Crystal record: Pb3Mn5S8 (P3m1)

This crystal was built from Pb3Cd5S8 (P3m1; itself made from CdS by substitution) by replacing Cd by Mn.

How was it computed?
The geometry is from r2SCAN (VASP, 500 eV cutoff) under symmetry constraints. Values from PBEsol (VASP) follow a separate relaxation.

Computing times, on virtual CPUs of a shared Intel Xeon server
Method | k-points | One run
r2SCAN (VASP) | 10×10×1 | not given
r2SCAN (GPAW) | 10×10×1 | 61 min on 8 CPUs
PBEsol (VASP) | 10×10×1 | not given
HSE06 (VASP) | 5×5×1 | not given
One run is the wall time to compute the 16-atom cell from scratch, at fixed geometry with those k-points, plus any analysis of its bands, orbitals and charges, which differs between methods.

A machine-learned potential finds that this structure, once disturbed, distorts and gains at least 46 meV per atom. The formation energy's elemental references include antiferromagnetic fcc Mn and the S8 molecule. The density of states is a broadened average over interpolated bands, and can be 20% or more from the value at the Fermi level itself. Bulk Pb3Mn5S8 was computed with parallel spins. At its relaxed geometry under PBEsol, one antiparallel start ends about 125 meV per magnetic atom lower, so the moment, gap and stability given are not the ground state's.

What does the calculation predict?
Formation energy (eV/atom): r2SCAN gives −0.814, PBEsol gives −0.342
Spin moment per atom (μB): r2SCAN gives 1.56, PBEsol gives 1.50
Volume per atom (Å³): r2SCAN gives 26.30, PBEsol gives 24.77
Density of states within 0.4 eV of E_F (states/eV per atom): r2SCAN gives 0.11, PBEsol gives 0.38

It has no band gap in r2SCAN, and the states at the Fermi level are mainly Mn d, S p and Pb p.

What is known of its stability?
At 0 K, the machine-learned potential PET-OMat-S finds a vibration that is very soft or unstable.

Where are the atoms?
data_Pb3Mn5S8
_symmetry_space_group_name_H-M 'P3m1'
_symmetry_Int_Tables_number 156
_cell_length_a 4.065
_cell_length_b 4.065
_cell_length_c 29.415
_cell_angle_alpha 90
_cell_angle_beta 90
_cell_angle_gamma 120
loop_
_atom_site_label
_atom_site_fract_x
_atom_site_fract_y
_atom_site_fract_z
S1 0.3333 0.6667 0.2158
S2 0 0 0.1092
S3 0.3333 0.6667 0.429
S4 0 0 0.3229
S5 0.3333 0.6667 0.7392
S6 0 0 0.583
S7 0.3333 0.6667 0.0021
S8 0 0 0.846
Mn1 0.3333 0.6667 0.1309
Mn2 0 0 0.025
Mn3 0.3333 0.6667 0.3454
Mn4 0 0 0.2383
Mn5 0 0 0.7622
Pb1 0.3333 0.6667 0.6323
Pb2 0 0 0.4781
Pb3 0.3333 0.6667 0.8948